Relaxed structures: Mn3Ni3SbP2

In Mn3Ni3SbP2, every Ni atom was replaced by Cu or Pt. Each began in the structure of Mn3Ni3SbP2, and the atoms and the lattice relaxed within its symmetry.

Mn3Pt3SbP2 (P-6), held on the lattice of Mn3Ni3SbP2, spin-polarized, relaxed in PBE:
{"group": "P-6", "cell": {"a": 6.124, "c": 3.53}, "sites": [["Mn", "3j", 0.0734, 0.7184, 0], ["P", "1d", "1/3", "2/3", 0.5], ["P", "1e", "2/3", "1/3", 0], ["Pt", "3k", 0.4222, 0.063, 0.5], ["Sb", "1b", 0, 0, 0.5]]}
